Relaxed structures: Pb2TeS

One point defect at a time was put into Pb2TeS: Te vacancy; O interstitial. The perfect cell has 28 atoms. Its lattice was held, and the atoms relaxed.

A neutral Te vacancy in Pb2TeS (R-3m), 28-atom cell, relaxed in r2SCAN (VASP):
{"group": "R-3", "cell": {"a": 11.699, "c": 21.612}, "sites": [["Pb", "6c", 0, 0, 0.2437], ["Pb", "18f", 0.0456, 0.8193, 0.9092], ["Pb", "18f", 0.0508, 0.8107, 0.4254], ["S", "3b", 0, 0, 0.5], ["S", "18f", 0.0378, 0.7963, 0.1688], ["Te", "18f", 0.0532, 0.8105, 0.6677]]}

A neutral Te vacancy in Pb2TeS (R-3m), 28-atom cell, relaxed in PBEsol (VASP):
{"group": "R-3", "cell": {"a": 11.54, "c": 21.337}, "sites": [["Pb", "6c", 0, 0, 0.2576], ["Pb", "18f", 0.0434, 0.2256, 0.4088], ["Pb", "18f", 0.0512, 0.2396, 0.9253], ["S", "3a", 0, 0, 0], ["S", "18f", 0.0378, 0.241, 0.6689], ["Te", "18f", 0.053, 0.2426, 0.1677]]}

A neutral O interstitial in Pb2TeS (R-3m), 28-atom cell, relaxed in r2SCAN (VASP):
29
Lattice="-6.6329 1.2765 7.204 -2.211 6.3825 -7.204 -4.4219 -5.106 -7.204" pbc="T T T"
O -5.575 0.617 -11.284
Pb -6.677 1.325 -9.105
S -6.539 -1.346 -7.274
S -8.764 2.484 -7.345
S -4.428 2.639 -7.194
S -2.274 6.331 -7.228
Pb -8.715 0.004 -5.872
Pb -6.741 3.813 -5.66
Pb -6.72 -3.794 -5.624
Pb -4.469 0.106 -5.649
Pb -11.255 3.819 -5.512
Pb -2.287 4.036 -5.496
Te -4.498 -2.459 -3.653
Te -8.834 -2.564 -3.63
Te -6.676 1.266 -3.574
Te -2.206 1.296 -3.623
Te -8.889 5.083 -3.589
Te -4.548 5.079 -3.606
Te -10.494 1.072 -3.498
Pb -4.492 2.533 -1.675
Pb -6.713 6.454 -1.669
Pb -11.099 -1.343 -1.569
Pb -6.75 -1.212 -1.578
Pb -2.296 -1.221 -1.649
Pb -8.821 2.794 -1.464
S -4.461 -0.035 0.001
S -6.508 3.837 0.037
S -8.879 -0.085 0.064
Pb -6.669 1.348 1.633

A neutral O interstitial in Pb2TeS (R-3m), 28-atom cell, relaxed in PBEsol (VASP):
29
Lattice="-6.5428 1.2592 7.1122 -2.1809 6.2958 -7.1122 -4.3619 -5.0367 -7.1122" pbc="T T T"
O -5.544 0.572 -11.103
Pb -6.576 1.283 -8.96
S -6.446 -1.31 -7.241
S -8.691 2.478 -7.239
S -4.411 2.615 -7.105
Pb -8.57 -0.031 -5.813
Pb -6.588 -3.764 -5.575
Pb -4.407 0.08 -5.575
Pb -6.656 3.756 -5.57
Pb -11.066 3.733 -5.446
Pb -2.255 3.948 -5.433
Te -8.7 -2.518 -3.606
Te -4.449 -2.411 -3.601
Te -2.193 1.295 -3.583
Te -4.512 5.027 -3.572
Te -10.28 1.106 -3.489
Te -6.647 1.264 -3.519
Te -8.785 5.027 -3.535
Pb -10.888 -1.314 -1.591
Pb -6.632 -1.221 -1.556
Pb -2.26 -1.212 -1.621
Pb -4.421 2.494 -1.645
Pb -6.615 6.356 -1.63
Pb -8.694 2.742 -1.391
S -4.418 -0.009 -0.001
S -0.062 -0.026 -0.034
S -6.447 3.818 0.048
S -8.777 -0.068 0.081
Pb -6.564 1.301 1.618
